Relaxed structures: NaBiTi2O6

The crystal structure of NaBiTi2O6 was changed from R3 to Cmm2 or C2/m. The composition was held, and the atoms and the lattice relaxed within each structure's symmetry.

NaBiTi2O6 (R3), relaxed in PBE (VASP):
{"group": "R3", "cell": {"a": 5.512, "c": 13.842}, "sites": [["Bi", "3a", 0, 0, 0.7867], ["Na", "3a", 0, 0, 0.2753], ["O", "9b", 0.104, 0.7704, 0.0817], ["O", "9b", 0.1118, 0.3427, 0.5762], ["Ti", "3a", 0, 0, 0.0175], ["Ti", "3a", 0, 0, 0.5126]]}

NaBiTi2O6 (R3), relaxed in PBE+U (Quantum ESPRESSO):
{"group": "R3", "cell": {"a": 5.528, "c": 13.846}, "sites": [["Bi", "3a", 0, 0, 0.7868], ["Na", "3a", 0, 0, 0.274], ["O", "9b", 0.1022, 0.7681, 0.0826], ["O", "9b", 0.1112, 0.3445, 0.5768], ["Ti", "3a", 0, 0, 0.0157], ["Ti", "3a", 0, 0, 0.5108]]}

NaBiTi2O6 (P4mm), relaxed in PBE+U (Quantum ESPRESSO):
{"group": "P4mm", "cell": {"a": 5.409, "c": 4.619}, "sites": [["Bi", "1b", 0.5, 0.5, 0.6352], ["Na", "1a", 0, 0, 0.5998], ["O", "2c", 0, 0.5, 0.4156], ["O", "4d", 0.2567, 0.2567, 0.9196], ["Ti", "2c", 0, 0.5, 0.0377]]}

NaBiTi2O6 (P4mm), relaxed in r2SCAN (our DFT code):
{"group": "P4mm", "cell": {"a": 5.358, "c": 4.403}, "sites": [["Bi", "1b", 0.5, 0.5, 0.6219], ["Na", "1a", 0, 0, 0.5921], ["O", "2c", 0, 0.5, 0.4265], ["O", "4d", 0.2571, 0.2571, 0.9218], ["Ti", "2c", 0, 0.5, 0.033]]}
